Mg2Co5O7 (Imm2)

Mg2Co5O7 was derived from Mg2Zn5O7 (Imm2; itself made from ZnO by substitution) by rearranging the Mg and Zn atoms into a pattern of space group Imm2, then replacing Zn by Co.

How was it computed?
Structure relaxed by PBEsol in the program VASP. Relaxed separately: the machine-learned potential PET-OMat-S.

Computing times, on virtual CPUs of a shared Intel Xeon server
Method | k-points | One run
PBEsol (VASP) | 10×10×10 | not given
PET-OMat-S | n/a | under 1 s on 1 CPU
PBEsol+DMFT (w2dynamics) | 12×12×12 | 38 min on 16 CPUs
One run is the wall time to compute the 14-atom cell from scratch, at fixed geometry with those k-points, plus any analysis of its bands, orbitals and charges, which differs between methods. DMFT's k-points and times are for primitive cells, which can have fewer atoms, and one run covers its bands and all the iterations of its loop.

PBEsol often misses the gap of magnetic compounds like this one. The density of states is a broadened average over interpolated bands, and can be 20% or more from the value at the Fermi level itself. The spins were started parallel, and another order may lie lower.

What does the calculation predict?
Property | PBEsol | PET-OMat-S
Formation energy (eV/atom) | −1.225 | n/a
Spin moment per atom (μB) | 1.06 | n/a
Volume per atom (Å³) | 11.10 | 12.30
Bulk modulus (GPa) | n/a | 120
Density of states within 0.4 eV of E_F (states/eV per atom) | 0.80 | n/a

It has no band gap in PBEsol, and the states at the Fermi level are mainly Co d. Dynamical mean-field theory (PBEsol+DMFT in w2dynamics; U = 8.1 eV and J = 0.88 eV on Co d; a static U of 8 eV on O p) describes the paramagnet at 600 K. Such results depend on U and J, and a gap is typically 0.6 eV off. The paramagnet is an insulator, whose gap is set by a wide band with few states. It has a gap of about 2.1 eV and unscreened d moments of up to 2.8 μB.

What is known of its stability?
At 0 K, PET-OMat-S finds no imaginary vibration in a supercell of 56 atoms.

Where are the atoms?
The crystal is orthorhombic (Imm2). Its primitive cell in POSCAR format:
Mg2Co5O7
1.0
-3.1985 0.0055 0
0 0 -4.372
1.58 -11.1134 -2.186
O Mg Co
7 2 5
Direct
0.4284 0.2575 0.8568
0.8517 0.8789 0.7034
0.2881 0.4875 0.5762
0.7128 0.0499 0.4256
0.144 0.6187 0.2881
0.5687 0.2069 0.1374
0.0051 0.7254 0.0103
0.7856 0.2395 0.5712
0.0713 0.9538 0.1425
0.2155 0.7949 0.4309
0.9284 0.9929 0.8568
0.3699 0.632 0.7398
0.6414 0.369 0.2827
0.487 0.515 0.9739